Relaxed structures: CaMgCu

One point defect at a time was put into CaMgCu: Mg-on-Ca antisite; Ca interstitial; Ar interstitial. The perfect cell has 24 atoms. Its lattice was held, and the atoms relaxed.

CaMgCu (Pbcm), relaxed in r2SCAN:
{"group": "Pbcm", "cell": {"a": 5.795, "b": 7.844, "c": 6.065}, "sites": [["Ca", "4d", 0.1445, 0.1001, 0.25], ["Cu", "4d", 0.3517, 0.0361, 0.75], ["Mg", "4c", 0.3816, 0.75, 0]]}

CaMgCu (Pbcm), relaxed in r2SCAN+D3(BJ)-ATM:
{"group": "Pbcm", "cell": {"a": 5.745, "b": 7.813, "c": 6.016}, "sites": [["Ca", "4d", 0.1447, 0.1002, 0.25], ["Cu", "4d", 0.3514, 0.0363, 0.75], ["Mg", "4c", 0.3794, 0.75, 0]]}

A neutral Mg-on-Ca antisite in CaMgCu (Pbcm), 24-atom cell, relaxed in r2SCAN:
24
Lattice="-5.7948 0 -6.0649 5.7948 0 -6.0649 5.7948 -7.8445 0" pbc="T T T"
Cu 2.044 -3.638 -10.601
Ca 0.83 -0.814 -10.642
Mg 2.236 -5.893 -9.09
Mg 3.611 -1.969 -9.088
Ca 4.957 -7.105 -7.581
Cu 3.909 -4.213 -7.581
Ca 0.851 -3.148 -7.581
Mg 6.623 -3.094 -7.581
Cu -3.816 -0.326 -7.581
Cu 2.073 -0.266 -7.581
Mg 2.236 -5.893 -6.073
Mg 7.97 -5.827 -6.079
Mg -2.275 -1.988 -6.077
Mg 3.611 -1.969 -6.074
Cu 9.54 -7.563 -4.564
Ca 4.985 -4.69 -4.592
Cu 2.044 -3.638 -4.561
Cu 3.745 -7.563 -4.533
Ca -0.809 -4.69 -4.506
Ca 0.83 -0.814 -4.52
Mg 2.175 -5.827 -3.018
Mg 3.519 -1.988 -3.021
Ca 4.94 -7.032 -1.516
Cu 3.709 -4.184 -1.516

A neutral Mg-on-Ca antisite in CaMgCu (Pbcm), 24-atom cell, relaxed in PBEsol:
24
Lattice="-5.7147 0 -6.0044 5.7147 0 -6.0044 5.7147 -7.8108 0" pbc="T T T"
Cu 2.005 -3.614 -10.503
Ca 0.828 -0.808 -10.532
Mg 2.187 -5.866 -8.999
Mg 3.582 -1.963 -8.997
Ca 4.88 -7.074 -7.505
Cu 3.864 -4.204 -7.505
Ca 0.845 -3.134 -7.505
Mg 6.534 -3.082 -7.505
Cu -3.773 -0.332 -7.505
Cu 2.034 -0.276 -7.505
Mg 2.187 -5.866 -6.011
Mg 7.839 -5.81 -6.017
Mg -2.216 -1.973 -6.014
Mg 3.582 -1.963 -6.014
Cu 3.704 -7.522 -4.485
Cu 9.419 -7.522 -4.521
Ca -0.81 -4.672 -4.468
Ca 4.905 -4.672 -4.539
Cu 2.005 -3.614 -4.508
Ca 0.828 -0.808 -4.479
Mg 2.124 -5.81 -2.989
Mg 3.499 -1.973 -2.992
Ca 4.865 -6.999 -1.501
Cu 3.659 -4.171 -1.501

A neutral Mg-on-Ca antisite in CaMgCu (Pbcm), 24-atom cell, relaxed in r2SCAN+D3(BJ)-ATM:
24
Lattice="-5.7453 0 -6.0156 5.7453 0 -6.0156 5.7453 -7.8133 0" pbc="T T T"
Ca 0.824 -0.811 -10.554
Cu 2.023 -3.62 -10.528
Mg 2.206 -5.867 -9.016
Mg 3.596 -1.965 -9.014
Ca 4.913 -7.076 -7.519
Cu 3.883 -4.201 -7.519
Ca 0.845 -3.135 -7.519
Mg 6.572 -3.085 -7.519
Cu -3.786 -0.325 -7.519
Cu 2.055 -0.27 -7.519
Mg 2.206 -5.867 -6.022
Mg 7.886 -5.807 -6.031
Mg -2.242 -1.975 -6.028
Mg 3.596 -1.965 -6.025
Cu 3.715 -7.53 -4.494
Cu 9.46 -7.53 -4.529
Ca -0.806 -4.673 -4.474
Ca 4.939 -4.673 -4.549
Cu 2.023 -3.62 -4.511
Ca 0.824 -0.811 -4.485
Mg 2.141 -5.807 -2.992
Mg 3.503 -1.975 -2.995
Ca 4.897 -7.002 -1.504
Cu 3.67 -4.167 -1.504

A neutral Ca interstitial in CaMgCu (Pbcm), 24-atom cell, relaxed in r2SCAN:
25
Lattice="-5.7948 0 -6.0649 5.7948 0 -6.0649 5.7948 -7.8445 0" pbc="T T T"
Ca 0.904 -0.92 -10.791
Cu 1.998 -3.706 -10.749
Mg 2.105 -5.905 -9.163
Mg 3.478 -1.988 -9.069
Ca 4.873 -7.405 -8.421
Cu 3.812 -4.365 -7.787
Ca 6.653 -3.147 -7.575
Cu -3.766 -0.257 -7.592
Ca 0.901 -3.055 -7.366
Cu 1.996 -0.265 -7.359
Mg 3.713 -2.297 -6.051
Ca 5.498 -5.951 -6.047
Mg 2.304 -5.913 -6.04
Mg 8.416 -5.896 -6.032
Mg -2.074 -1.686 -6.033
Cu 9.51 -7.834 -4.844
Ca -0.774 -4.625 -4.509
Cu 2.029 -3.731 -4.487
Ca 0.855 -0.857 -4.477
Cu 3.803 -7.469 -4.282
Ca 4.885 -4.422 -3.699
Mg 3.346 -1.997 -3.006
Mg 2.109 -5.926 -2.91
Ca 5.013 -7.189 -1.5
Cu 3.743 -3.997 -1.193

A neutral Ca interstitial in CaMgCu (Pbcm), 24-atom cell, relaxed in PBEsol:
25
Lattice="-5.7147 0 -6.0044 5.7147 0 -6.0044 5.7147 -7.8108 0" pbc="T T T"
Ca 0.893 -0.911 -10.683
Cu 1.971 -3.67 -10.627
Mg 2.051 -5.886 -9.075
Mg 3.448 -1.976 -8.973
Ca 4.792 -7.355 -8.361
Cu 3.769 -4.36 -7.717
Ca 6.567 -3.139 -7.482
Cu -3.722 -0.265 -7.518
Ca 0.888 -3.037 -7.31
Cu 1.964 -0.262 -7.258
Ca 5.421 -5.973 -5.991
Mg 2.257 -5.885 -5.98
Mg 8.298 -5.849 -5.965
Mg 3.671 -2.297 -5.997
Mg -2.027 -1.668 -5.973
Cu 9.369 -7.805 -4.816
Ca -0.761 -4.591 -4.466
Cu 1.994 -3.709 -4.439
Ca 0.842 -0.872 -4.418
Cu 3.747 -7.432 -4.224
Ca 4.816 -4.413 -3.688
Mg 3.326 -1.992 -2.976
Mg 2.062 -5.893 -2.872
Ca 4.939 -7.152 -1.481
Cu 3.716 -3.977 -1.189

A neutral Ca interstitial in CaMgCu (Pbcm), 24-atom cell, relaxed in r2SCAN+D3(BJ)-ATM:
25
Lattice="-5.7453 0 -6.0156 5.7453 0 -6.0156 5.7453 -7.8133 0" pbc="T T T"
Cu 1.989 -3.693 -10.664
Ca 0.9 -0.924 -10.701
Mg 2.089 -5.892 -9.086
Mg 3.46 -1.982 -8.996
Ca 4.858 -7.379 -8.346
Cu 3.766 -4.344 -7.732
Ca 6.591 -3.133 -7.523
Cu -3.728 -0.257 -7.527
Ca 0.896 -3.04 -7.303
Cu 1.984 -0.269 -7.317
Mg 2.259 -5.889 -5.99
Ca 5.42 -5.913 -5.996
Mg 8.32 -5.885 -5.986
Mg 3.695 -2.288 -6
Mg -2.044 -1.681 -5.983
Cu 9.433 -7.8 -4.8
Ca -0.773 -4.616 -4.477
Cu 2.015 -3.712 -4.452
Ca 0.845 -0.845 -4.444
Cu 3.759 -7.441 -4.242
Ca 4.863 -4.402 -3.659
Mg 3.329 -1.987 -2.981
Mg 2.091 -5.889 -2.89
Ca 4.971 -7.157 -1.487
Cu 3.7 -3.986 -1.176

A neutral Ar interstitial in CaMgCu (Pbcm), 24-atom cell, relaxed in r2SCAN:
25
Lattice="-5.7948 0 -6.0649 5.7948 0 -6.0649 5.7948 -7.8445 0" pbc="T T T"
Cu 2.032 -3.67 -10.756
Ca 0.76 -0.848 -10.676
Mg 2.292 -5.716 -9.063
Mg 3.591 -2.244 -9.065
Ca 4.968 -7.055 -7.963
Cu 2.173 -0.224 -7.908
Cu -3.755 -0.259 -7.737
Ca 0.827 -3.08 -7.569
Ca 6.593 -3.174 -7.473
Cu 3.696 -4.194 -7.234
Mg 8.266 -5.919 -6.141
Mg 3.529 -1.756 -6.105
Mg 2.263 -6.083 -6.034
Mg -2.244 -1.845 -6.049
Ar 5.732 -6.717 -5.361
Cu 2.154 -3.693 -4.855
Ca -0.752 -4.697 -4.664
Cu 9.508 -7.538 -4.476
Ca 4.907 -4.337 -4.401
Ca 0.859 -1.176 -4.338
Cu 3.354 -7.764 -4.069
Mg 2.182 -5.671 -3.045
Mg 3.549 -1.958 -2.987
Ca 5.028 -7.049 -1.545
Cu 3.819 -4.135 -1.47

A neutral Ar interstitial in CaMgCu (Pbcm), 24-atom cell, relaxed in PBEsol:
25
Lattice="-5.7147 0 -6.0044 5.7147 0 -6.0044 5.7147 -7.8108 0" pbc="T T T"
Cu 2.014 -3.643 -10.674
Ca 0.747 -0.85 -10.565
Mg 2.236 -5.677 -8.974
Mg 3.554 -2.25 -8.973
Ca 4.893 -7.012 -7.888
Cu 2.119 -0.231 -7.821
Cu -3.708 -0.264 -7.683
Ca 0.815 -3.054 -7.492
Ca 6.501 -3.159 -7.394
Cu 3.641 -4.179 -7.135
Mg 8.137 -5.902 -6.082
Mg 2.232 -6.082 -5.967
Mg -2.194 -1.811 -5.991
Mg 3.498 -1.74 -6.046
Ar 5.649 -6.688 -5.302
Cu 2.132 -3.681 -4.829
Ca -0.739 -4.678 -4.629
Cu 9.368 -7.503 -4.415
Ca 4.855 -4.321 -4.349
Ca 0.839 -1.181 -4.305
Cu 3.321 -7.732 -4.013
Mg 2.141 -5.638 -3.013
Mg 3.513 -1.961 -2.964
Ca 4.957 -7.016 -1.536
Cu 3.77 -4.116 -1.438

A neutral Ar interstitial in CaMgCu (Pbcm), 24-atom cell, relaxed in r2SCAN+D3(BJ)-ATM:
25
Lattice="-5.7453 0 -6.0156 5.7453 0 -6.0156 5.7453 -7.8133 0" pbc="T T T"
Cu 2.014 -3.652 -10.659
Ca 0.759 -0.846 -10.595
Mg 2.259 -5.707 -8.99
Mg 3.572 -2.22 -8.995
Ca 4.924 -7.033 -7.893
Cu 2.144 -0.23 -7.827
Cu -3.728 -0.261 -7.658
Ca 0.826 -3.075 -7.508
Ca 6.544 -3.161 -7.425
Cu 3.689 -4.189 -7.21
Mg 8.178 -5.888 -6.089
Mg 3.512 -1.769 -6.058
Mg 2.232 -6.039 -5.985
Mg -2.209 -1.843 -6.002
Ar 5.679 -6.681 -5.309
Cu 2.119 -3.671 -4.781
Ca -0.755 -4.676 -4.612
Cu 9.43 -7.509 -4.455
Ca 4.864 -4.319 -4.368
Ca 0.855 -1.159 -4.314
Cu 3.334 -7.726 -4.053
Mg 2.153 -5.662 -3.016
Mg 3.529 -1.944 -2.965
Ca 4.978 -7.02 -1.526
Cu 3.788 -4.121 -1.462
